Mg4Al3In (R-3m)

This crystal was built from MgAl (R-3m; itself made from Al by substitution) by replacing 25% of the Al by In in an ordered pattern.

Method
Structure relaxed by PBEsol in our DFT code. Relaxed separately: the machine-learned potential PET-MAD-S 1.6 and LDA (VASP).

Computing times, on virtual CPUs of a shared Intel Xeon (Granite Rapids) server
Method | k-points | One run
PBEsol (our DFT code) | 8×8×8 | 61 s on 1 CPU
LDA (VASP) | 8×8×8 | not given
PET-MAD-S 1.6 | n/a | under 1 s on 1 CPU
One run is the wall time to compute the 8-atom cell from scratch, at fixed geometry with those k-points, plus any analysis of its bands, orbitals and charges, which differs between methods.

The density of states is a broadened average over interpolated bands, and can be 20% or more from the value at the Fermi level itself. PBEsol: This metal's shear constants change too much with the k-mesh or smearing to give.

Structure
The crystal is trigonal (R-3m). Its primitive cell in extended XYZ format, in Å:
8
Lattice="0 3.5907 4.812 -3.1097 1.7954 -4.812 -3.1097 -1.7954 4.812" pbc="T T T"
Mg 0 1.795 2.406
Mg -3.11 1.795 2.406
Mg -1.555 -0.898 2.406
Mg -1.555 0.898 -2.406
In 0 0 0
Al -3.11 0 0
Al -1.555 0.898 4.812
Al -1.555 2.693 0

Stability
At 0 K, PBEsol finds no imaginary vibration at the zone centre. Its PBEsol energy of mixing from MgAl and MgIn in the R-3m structure is +18 meV/atom.

Properties
Method | Formation energy (eV/atom) | Volume per atom (Å³) | Bulk modulus (GPa) | Density of states within 0.4 eV of E_F (states/eV per atom)
PBEsol | 0.019 | 20.15 | 52 | 0.41
PET-MAD-S 1.6 | 0.017 | 19.85 | 51 | n/a
LDA | 0.004 | 19.57 | n/a | 0.41

It has no band gap in PBEsol.